Relaxed structures: K2RuO2F4

One point defect at a time was put into K2RuO2F4: K vacancy; H interstitial. The perfect cell has 36 atoms. Its lattice was held, and the atoms relaxed.

K2RuO2F4 (C2/m), relaxed in r2SCAN:
{"group": "C2/m", "cell": {"a": 9.631, "b": 5.915, "c": 4.609, "beta": 91.65}, "sites": [["F", "8j", 0.0934, 0.245, 0.7885], ["K", "4i", 0.1596, 0.5, 0.295], ["O", "4i", 0.1348, 0, 0.2501], ["Ru", "2a", 0, 0, 0]]}

K2RuO2F4 (C2/m), relaxed in PBEsol:
{"group": "C2/m", "cell": {"a": 9.632, "b": 5.923, "c": 4.645, "beta": 92.3}, "sites": [["F", "8j", 0.0939, 0.2439, 0.7934], ["K", "4i", 0.1604, 0.5, 0.2931], ["O", "4i", 0.1344, 0, 0.2538], ["Ru", "2a", 0, 0, 0]]}

K2RuO2F4 (C2/m), relaxed in r2SCAN+D3(BJ):
{"group": "C2/m", "cell": {"a": 9.564, "b": 5.881, "c": 4.57, "beta": 91.49}, "sites": [["F", "8j", 0.0938, 0.2464, 0.7864], ["K", "4i", 0.1593, 0.5, 0.2944], ["O", "4i", 0.1359, 0, 0.2509], ["Ru", "2a", 0, 0, 0]]}

A neutral K vacancy in K2RuO2F4 (C2/m), 36-atom cell, spin-polarized, relaxed in r2SCAN:
35
Lattice="-0.1633 5.9151 4.6059 -0.1633 -5.9151 4.6059 9.6305 0 0.0637" pbc="T T T"
Ru 9.56 0 0.132
O 1.303 0 1.072
K 6.04 0 1.521
K 8.002 -2.974 3.288
K 8.002 2.974 3.288
O 3.449 -3.036 3.431
O 3.449 3.036 3.431
F 5.608 -4.33 3.605
F 0.761 -1.425 3.589
O 8.145 0 3.6
F 0.761 1.425 3.589
F 5.608 4.33 3.605
F 0.688 -4.438 3.691
F 5.669 -1.501 3.715
F 5.669 1.501 3.715
F 0.688 4.438 3.691
Ru 4.668 -2.879 4.607
Ru -0.108 0 4.552
Ru 4.668 2.879 4.607
F 3.695 -4.304 5.553
F 3.773 -1.504 5.598
F 8.593 -1.474 5.593
F 3.773 1.504 5.598
F 8.593 1.474 5.593
F 3.695 4.304 5.553
F 8.483 -4.507 5.717
F 8.483 4.507 5.717
O 5.907 -3.108 5.767
O 1.035 0 5.817
O 5.907 3.108 5.767
K 1.362 -3.004 6.014
K 6.184 0 6.014
K 1.362 3.004 6.014
K 2.935 0 7.946
O 8.072 0 8.085

A neutral K vacancy in K2RuO2F4 (C2/m), 36-atom cell, spin-polarized, relaxed in PBEsol:
35
Lattice="-0.1904 5.9229 4.6412 -0.1904 -5.9229 4.6412 9.632 0 0.0075" pbc="T T T"
Ru 9.56 0 0.063
O 1.279 0 1.099
K 5.992 0 1.552
K 7.981 -2.972 3.264
K 7.981 2.972 3.264
O 3.439 -3.02 3.419
O 3.439 3.02 3.419
O 8.127 0 3.546
F 5.6 -4.336 3.609
F 0.716 -1.429 3.639
F 0.716 1.429 3.639
F 5.6 4.336 3.609
F 0.667 -4.461 3.722
F 5.67 -1.518 3.744
F 5.67 1.518 3.744
F 0.667 4.461 3.722
Ru 4.655 -2.903 4.612
Ru -0.155 0 4.599
Ru 4.655 2.903 4.612
F 3.662 -4.333 5.529
F 3.662 4.333 5.529
F 3.751 -1.534 5.608
F 8.548 -1.459 5.579
F 3.751 1.534 5.608
F 8.548 1.459 5.579
F 8.453 -4.517 5.675
F 8.453 4.517 5.675
O 5.873 -3.131 5.801
O 1.019 0 5.844
O 5.873 3.131 5.801
K 1.354 -3.037 6.05
K 6.126 0 6.023
K 1.354 3.037 6.05
K 2.882 0 7.978
O 8.009 0 8.087

A neutral K vacancy in K2RuO2F4 (C2/m), 36-atom cell, spin-polarized, relaxed in r2SCAN+D3(BJ):
35
Lattice="-0.1556 5.8811 4.5671 -0.1556 -5.8811 4.5671 9.5637 0 0.0768" pbc="T T T"
Ru 9.501 0 0.145
O 1.304 0 1.079
K 6.017 0 1.491
K 7.948 -2.958 3.278
K 7.948 2.958 3.278
O 3.412 -3.019 3.405
O 3.412 3.019 3.405
F 5.569 -4.314 3.582
F 0.78 -1.425 3.555
O 8.096 0 3.572
F 0.78 1.425 3.555
F 5.569 4.314 3.582
F 0.7 -4.406 3.653
F 5.625 -1.48 3.674
F 5.625 1.48 3.674
F 0.7 4.406 3.653
Ru -0.092 0 4.512
Ru 4.634 -2.856 4.577
Ru 4.634 2.856 4.577
F 3.674 -4.279 5.533
F 3.674 4.279 5.533
F 3.742 -1.476 5.562
F 8.54 -1.473 5.564
F 3.742 1.476 5.562
F 8.54 1.473 5.564
F 8.431 -4.471 5.688
O 5.883 -3.074 5.728
O 5.883 3.074 5.728
F 8.431 4.471 5.688
O 1.048 0 5.78
K 1.351 -2.976 5.959
K 6.152 0 5.967
K 1.351 2.976 5.959
K 2.94 0 7.884
O 8.019 0 8.028

A neutral H interstitial in K2RuO2F4 (C2/m), 36-atom cell, spin-polarized, relaxed in r2SCAN:
37
Lattice="-0.1633 5.9151 4.6059 -0.1633 -5.9151 4.6059 9.6305 0 0.0637" pbc="T T T"
Ru 0.017 -0.027 0.083
O 1.348 0.064 1.152
K 6.273 -0.01 1.385
K 7.953 -3.029 3.311
K 3.188 -0.003 3.25
K 7.916 2.949 3.272
O 3.373 2.873 3.446
O 3.348 -2.882 3.471
O 8.152 -0.103 3.531
F 0.77 1.457 3.531
F 5.524 -4.437 3.644
F 5.54 -1.54 3.593
F 0.764 -1.41 3.558
F 5.563 1.525 3.607
F 0.768 -4.474 3.661
F 0.745 4.418 3.68
F 5.554 4.422 3.653
Ru -0.143 0.068 4.514
Ru 4.621 -2.994 4.605
Ru 4.623 2.988 4.605
F 8.588 1.541 5.515
F 8.441 -4.508 5.642
F 3.722 -4.43 5.579
F 3.692 -1.527 5.599
F 3.668 1.532 5.592
F 3.711 4.42 5.569
F 8.459 4.49 5.616
O 5.896 -2.862 5.738
F 8.539 -1.362 5.674
O 1.06 -0.049 5.723
O 5.889 2.851 5.748
K 1.309 -2.949 5.919
K 6.014 0.014 5.918
K 1.319 2.975 5.982
H 8.424 -0.383 7.129
K 2.915 -0.013 7.858
O 8.066 0.073 7.915

A neutral H interstitial in K2RuO2F4 (C2/m), 36-atom cell, spin-polarized, relaxed in PBEsol:
37
Lattice="-0.1904 5.9229 4.6412 -0.1904 -5.9229 4.6412 9.632 0 0.0075" pbc="T T T"
Ru 0.004 -0.024 0.064
O 1.321 0.056 1.162
K 6.265 -0.014 1.36
K 7.924 -3.046 3.286
K 3.154 -0.003 3.255
K 7.883 2.941 3.265
O 3.351 2.901 3.437
O 3.333 -2.902 3.461
O 8.139 -0.109 3.508
F 5.523 -1.54 3.615
F 0.738 -1.42 3.624
F 0.754 1.435 3.554
F 5.537 1.524 3.625
F 0.753 -4.482 3.706
F 5.509 -4.432 3.661
F 0.722 4.433 3.716
F 5.541 4.415 3.668
Ru 4.598 -2.988 4.614
Ru -0.163 0.071 4.563
Ru 4.597 2.983 4.612
F 8.579 1.559 5.485
F 8.393 -4.524 5.591
F 3.69 -4.422 5.586
F 3.663 -1.528 5.594
F 3.632 1.537 5.585
F 3.683 4.416 5.575
F 8.41 4.51 5.57
F 8.511 -1.324 5.697
O 5.867 -2.88 5.764
O 1.052 -0.033 5.769
O 5.855 2.863 5.773
K 1.292 -2.963 5.947
K 5.958 0.019 5.932
K 1.296 2.999 6.012
H 8.392 -0.42 7.091
K 2.85 -0.011 7.93
O 8.047 0.071 7.887

A neutral H interstitial in K2RuO2F4 (C2/m), 36-atom cell, spin-polarized, relaxed in r2SCAN+D3(BJ):
37
Lattice="-0.1556 5.8811 4.5671 -0.1556 -5.8811 4.5671 9.5637 0 0.0768" pbc="T T T"
Ru 0.021 -0.027 0.084
O 1.354 0.062 1.149
K 6.233 -0.008 1.371
K 3.174 -0.003 3.231
K 7.906 -3.006 3.294
K 7.868 2.93 3.261
O 3.319 -2.869 3.442
O 3.344 2.865 3.417
F 0.767 -1.408 3.519
O 8.088 -0.097 3.51
F 0.772 1.461 3.501
F 0.769 -4.442 3.619
F 5.494 -4.418 3.608
F 5.511 -1.523 3.561
F 5.532 1.508 3.574
F 0.749 4.385 3.639
F 5.523 4.406 3.616
Ru -0.137 0.067 4.476
Ru 4.596 -2.976 4.571
Ru 4.598 2.97 4.572
F 3.7 -4.411 5.546
F 8.526 1.535 5.496
F 3.69 4.403 5.537
F 8.394 -4.472 5.62
F 3.672 -1.508 5.565
F 8.483 -1.369 5.642
F 3.648 1.516 5.559
F 8.412 4.453 5.598
O 5.874 -2.851 5.701
O 1.067 -0.049 5.684
O 5.868 2.844 5.71
K 1.305 -2.929 5.87
K 5.983 0.016 5.874
K 1.316 2.954 5.929
H 8.357 -0.394 7.081
K 2.914 -0.013 7.795
O 8.005 0.067 7.868
